Cubic BaNa2Mg from first principles

This crystal was derived from BaCa2Mg (Fm-3m) by replacing Ca by Na.

The geometry is from r2SCAN (our DFT code, 500 eV cutoff) under symmetry constraints. Values from the hybrid HSE06 (our DFT code) follow a separate relaxation.

Computing times, on virtual CPUs of a shared AMD EPYC server
Method | k-points | One run
r2SCAN (our DFT code) | 7×7×7 | 23 s on 1 CPU
SCAN (VASP) | 7×7×7 | not given
HSE06 (our DFT code) | 6×6×6 | 41 s on 2 CPUs
One run is the wall time to compute the 4-atom cell from scratch, at fixed geometry with those k-points, plus any analysis of its bands, orbitals and charges, which differs between methods.

The plasma energy is the unscreened one, from the bands' slopes on the Fermi surface, which was sampled on a fine grid of its own, and not on the k-mesh. It is not the plasmon's energy, which is shifted by transitions between bands. Among metals that have been measured, Drude fits to optical data mostly come within 10% of such values for simple and noble metals. They are up to about 40% lower for transition metals and their compounds, and lower still for strongly correlated ones. The product ρλ of resistivity and mean free path follows from the Fermi surface alone, which was sampled on a fine grid of its own, and not on the k-mesh. It assumes one mean free path λ for all electrons, and gives neither ρ nor λ by itself. The smaller it is, the less resistivity a thin film's or wire's surfaces add. As a guide to real films it is rough: among metals that have been measured, fits to resistivity against thickness match it for some, and are larger for most, at times tenfold. HSE06 tends to make a metal's bands too wide and its moments too large, so a GGA is often nearer to measurement.

data_BaNa2Mg
_symmetry_space_group_name_H-M 'Fm-3m'
_symmetry_Int_Tables_number 225
_cell_length_a 8.472
_cell_length_b 8.472
_cell_length_c 8.472
_cell_angle_alpha 90
_cell_angle_beta 90
_cell_angle_gamma 90
loop_
_atom_site_label
_atom_site_fract_x
_atom_site_fract_y
_atom_site_fract_z
Mg1 0 0 0.5
Na1 0.25 0.25 0.25
Ba1 0 0 0

Formation energy (eV/atom): r2SCAN gives 0.066, HSE06 gives 0.056
Volume per atom (Å³): r2SCAN gives 38.01, HSE06 gives 38.46
Drude plasma energy (mean over directions), in eV: r2SCAN gives 3.50
Resistivity times mean free path, ρλ (mean over directions), in 10⁻¹⁶ Ω m²: r2SCAN gives 20.3

It has no band gap in r2SCAN. It has none in HSE06 either. LDA+SOC in the program VASP disagrees on the volume per atom, giving 34.11 Å³.

At 0 K, PBEsol in our DFT code finds an imaginary vibration in a supercell of 32 atoms, which may only come from too few k-points, though vdW-DF3-opt2 in the program Quantum ESPRESSO finds no imaginary vibration at the zone centre. In r2SCAN it is unstable against its elements.